Computed properties of Ca4PAsBr2 (P2/m)

The starting structure is a calculated one from the Alexandria database (agm004813959).

How was it computed?
r2SCAN: meta-GGA DFT (our DFT code), gave the structure
HSE06: hybrid DFT (our DFT code), at the r2SCAN geometry
PBEsol: plane-wave DFT (our DFT code), relaxed for itself
PET-OMAD-S: machine-learned potential, relaxed for itself

Computing times, on virtual CPUs of a shared AMD EPYC server
Method | k-points | One run
r2SCAN (our DFT code) | 4×6×4 | 48 s on 1 CPU
PBEsol (our DFT code) | 4×6×4 | 34 s on 1 CPU
r2SCAN+SOC (our DFT code) | 4×6×4 | 73 s on 2 CPUs
mBEEF (VASP) | 4×6×4 | not given
HSE06 (our DFT code) | 2×3×2 | 37 s on 1 CPU
HISS (our DFT code) | 2×3×2 | 44 s on 1 CPU
PET-OMAD-S | n/a | under 1 s on 1 CPU
One run is the wall time to compute the 8-atom cell from scratch, at fixed geometry with those k-points, plus any analysis of its bands, orbitals and charges, which differs between methods.

The formation energy's elemental references include the Br2 molecule and orthorhombic P.

Where are the atoms?
The crystal is monoclinic, P2/m (No. 10), with a = 7.392 Å, b = 4.267 Å, c = 7.452 Å, β = 109.3°. Its sites are P 1e (1/2, 1/2, 0); Ca 2m (0.731, 0, 0.205), 2n (0.239, 1/2, 0.207); As 1a (0, 0, 0); Br 1f (0, 1/2, 1/2), 1g (1/2, 0, 1/2).

What does the calculation predict?
Property | Method and value
Band gap (eV) | r2SCAN gives 1.80, HSE06 gives 2.22, PBEsol gives 1.30
Formation energy (eV/atom) | r2SCAN gives −1.849, PBEsol gives −1.632, PET-OMAD-S gives −1.628
Volume per atom (Å³) | r2SCAN gives 27.73, PBEsol gives 26.74, PET-OMAD-S gives 26.74
Mean static permittivity | r2SCAN gives 12.3, PBEsol gives 13.4
Bulk modulus (GPa) | PBEsol gives 36, PET-OMAD-S gives 34
Harmonic-mean hole mass (m_e) | r2SCAN gives 0.73, PBEsol gives 0.61
Mean electronic permittivity | r2SCAN gives 5.19, PBEsol gives 6.07
Shear modulus (GPa) | PBEsol gives 22, PET-OMAD-S gives 22

In r2SCAN the gap is nearly direct; the conduction edge is mainly Ca d.

What is known of its stability?
At 0 K, r2SCAN finds no imaginary vibration at the zone centre.